Relaxed structures: C10H4Cl5NO2S

A uniaxial stress strained C10H4Cl5NO2S along [001]. Positive strain is tensile. The atoms and the rest of the lattice relaxed, so that the only stress is the imposed one.

C10H4Cl5NO2S (P-1), -3% uniaxial strain along [001], other dimensions held, relaxed in r2SCAN+D3(BJ) (our DFT code):
{"group": "P-1", "cell": {"a": 6.607, "b": 10.387, "c": 10.549, "alpha": 69.93, "beta": 80.3, "gamma": 85.14}, "sites": [["C", "2i", 0.0844, 0.2858, 0.9068], ["C", "2i", 0.0928, 0.7295, 0.1316], ["C", "2i", 0.1601, 0.6393, 0.2586], ["C", "2i", 0.2519, 0.1664, 0.384], ["C", "2i", 0.2524, 0.5127, 0.2731], ["C", "2i", 0.3018, 0.0466, 0.3545], ["C", "2i", 0.337, 0.9003, 0.6891], ["C", "2i", 0.3877, 0.7802, 0.6595], ["C", "2i", 0.4068, 0.2534, 0.3753], ["C", "2i", 0.4931, 0.9847, 0.6829], ["Cl", "2i", 0.1628, 0.1868, 0.0567], ["Cl", "2i", 0.2487, 0.4124, 0.8043], ["Cl", "2i", 0.2574, 0.8563, 0.0287], ["Cl", "2i", 0.2854, 0.464, 0.1316], ["Cl", "2i", 0.4319, 0.1328, 0.7228], ["H", "2i", 0.0937, 0.1921, 0.4153], ["H", "2i", 0.1789, 0.9282, 0.7177], ["H", "2i", 0.1848, 0.9768, 0.3613], ["H", "2i", 0.2685, 0.7135, 0.6626], ["N", "2i", 0.1281, 0.6908, 0.3687], ["O", "2i", 0.038, 0.8031, 0.3514], ["O", "2i", 0.1905, 0.6215, 0.4768], ["S", "2i", 0.3396, 0.403, 0.4196]]}

C10H4Cl5NO2S (P-1), -3% uniaxial strain along [001], other dimensions held, relaxed in rVV10 (our DFT code):
{"group": "P-1", "cell": {"a": 6.562, "b": 10.366, "c": 10.48, "alpha": 69.99, "beta": 80.34, "gamma": 85.46}, "sites": [["C", "2i", 0.0845, 0.284, 0.9108], ["C", "2i", 0.0932, 0.7332, 0.129], ["C", "2i", 0.1615, 0.6422, 0.257], ["C", "2i", 0.2538, 0.1655, 0.3835], ["C", "2i", 0.255, 0.515, 0.2707], ["C", "2i", 0.3034, 0.0442, 0.3547], ["C", "2i", 0.3306, 0.9013, 0.6916], ["C", "2i", 0.3809, 0.7798, 0.6625], ["C", "2i", 0.4113, 0.2537, 0.3734], ["C", "2i", 0.4895, 0.9871, 0.6838], ["Cl", "2i", 0.1649, 0.1848, 0.0628], ["Cl", "2i", 0.2493, 0.4146, 0.8075], ["Cl", "2i", 0.2587, 0.8642, 0.0265], ["Cl", "2i", 0.2877, 0.4664, 0.1266], ["Cl", "2i", 0.4289, 0.1374, 0.7236], ["H", "2i", 0.0938, 0.191, 0.4159], ["H", "2i", 0.1707, 0.929, 0.7211], ["H", "2i", 0.184, 0.9733, 0.363], ["H", "2i", 0.2593, 0.7123, 0.6666], ["N", "2i", 0.1271, 0.6924, 0.3696], ["O", "2i", 0.033, 0.8057, 0.3535], ["O", "2i", 0.1907, 0.6216, 0.4803], ["S", "2i", 0.3439, 0.4047, 0.4191]]}

C10H4Cl5NO2S (P-1), -3% uniaxial strain along [001], other dimensions held, relaxed in BEEF-vdW (VASP):
{"group": "P-1", "cell": {"a": 6.888, "b": 10.616, "c": 10.948, "alpha": 71.49, "beta": 80.43, "gamma": 85.42}, "sites": [["C", "2i", 0.0641, 0.2876, 0.9036], ["C", "2i", 0.1081, 0.725, 0.134], ["C", "2i", 0.1696, 0.6386, 0.2564], ["C", "2i", 0.2584, 0.1741, 0.3757], ["C", "2i", 0.2587, 0.5148, 0.2697], ["C", "2i", 0.3105, 0.0556, 0.3481], ["C", "2i", 0.3432, 0.8904, 0.6881], ["C", "2i", 0.3962, 0.7715, 0.6611], ["C", "2i", 0.4047, 0.2614, 0.3689], ["C", "2i", 0.4906, 0.9749, 0.6847], ["Cl", "2i", 0.1383, 0.1902, 0.0459], ["Cl", "2i", 0.2259, 0.4079, 0.8075], ["Cl", "2i", 0.2722, 0.8443, 0.0369], ["Cl", "2i", 0.2951, 0.4652, 0.1328], ["Cl", "2i", 0.4251, 0.1211, 0.7214], ["H", "2i", 0.105, 0.1984, 0.4033], ["H", "2i", 0.1901, 0.9172, 0.7123], ["H", "2i", 0.1993, 0.9871, 0.353], ["H", "2i", 0.2832, 0.7056, 0.6625], ["N", "2i", 0.1346, 0.691, 0.3636], ["O", "2i", 0.0447, 0.8007, 0.3481], ["O", "2i", 0.1948, 0.625, 0.4682], ["S", "2i", 0.3366, 0.4093, 0.4112]]}

C10H4Cl5NO2S (P-1), -3% uniaxial strain along [001], other dimensions held, relaxed in HSE06+D3(BJ) (our DFT code):
{"group": "P-1", "cell": {"a": 6.66, "b": 10.375, "c": 10.616, "alpha": 70.49, "beta": 80.52, "gamma": 85.15}, "sites": [["C", "2i", 0.0785, 0.2873, 0.9055], ["C", "2i", 0.0967, 0.7286, 0.1325], ["C", "2i", 0.1631, 0.6392, 0.2584], ["C", "2i", 0.2537, 0.1668, 0.3832], ["C", "2i", 0.2545, 0.5134, 0.2727], ["C", "2i", 0.3044, 0.0471, 0.3539], ["C", "2i", 0.3395, 0.8978, 0.6905], ["C", "2i", 0.3912, 0.7779, 0.6611], ["C", "2i", 0.4055, 0.2549, 0.3739], ["C", "2i", 0.4925, 0.9834, 0.6837], ["Cl", "2i", 0.1569, 0.1894, 0.0531], ["Cl", "2i", 0.2402, 0.4129, 0.8055], ["Cl", "2i", 0.2586, 0.8543, 0.0317], ["Cl", "2i", 0.29, 0.4639, 0.1329], ["Cl", "2i", 0.4299, 0.1313, 0.7226], ["H", "2i", 0.0967, 0.1916, 0.415], ["H", "2i", 0.1825, 0.9248, 0.7192], ["H", "2i", 0.1891, 0.9767, 0.361], ["H", "2i", 0.2737, 0.7104, 0.6645], ["N", "2i", 0.1298, 0.6911, 0.3681], ["O", "2i", 0.0406, 0.8019, 0.3514], ["O", "2i", 0.1913, 0.623, 0.4738], ["S", "2i", 0.338, 0.4043, 0.4182]]}

C10H4Cl5NO2S (P-1), -3% uniaxial strain along [001], other dimensions held, relaxed in rev-vdW-DF2 (CP2K):
{"group": "P-1", "cell": {"a": 6.593, "b": 10.374, "c": 10.506, "alpha": 69.92, "beta": 80.63, "gamma": 85.07}, "sites": [["C", "2i", 0.0864, 0.2851, 0.9104], ["C", "2i", 0.0915, 0.7322, 0.1288], ["C", "2i", 0.1603, 0.6419, 0.2567], ["C", "2i", 0.2526, 0.1655, 0.3855], ["C", "2i", 0.2541, 0.5142, 0.2717], ["C", "2i", 0.3021, 0.0442, 0.3566], ["C", "2i", 0.3341, 0.9017, 0.6907], ["C", "2i", 0.3845, 0.7804, 0.6611], ["C", "2i", 0.409, 0.2534, 0.3751], ["C", "2i", 0.4919, 0.9871, 0.6827], ["Cl", "2i", 0.1688, 0.1861, 0.0619], ["Cl", "2i", 0.2483, 0.4152, 0.8061], ["Cl", "2i", 0.2547, 0.8621, 0.0254], ["Cl", "2i", 0.2876, 0.4654, 0.1282], ["Cl", "2i", 0.4316, 0.1366, 0.7239], ["H", "2i", 0.0934, 0.1917, 0.418], ["H", "2i", 0.1752, 0.9299, 0.7206], ["H", "2i", 0.184, 0.9733, 0.3647], ["H", "2i", 0.2636, 0.713, 0.6652], ["N", "2i", 0.1262, 0.693, 0.3679], ["O", "2i", 0.0323, 0.8072, 0.3503], ["O", "2i", 0.1902, 0.622, 0.4789], ["S", "2i", 0.3414, 0.404, 0.4207]]}
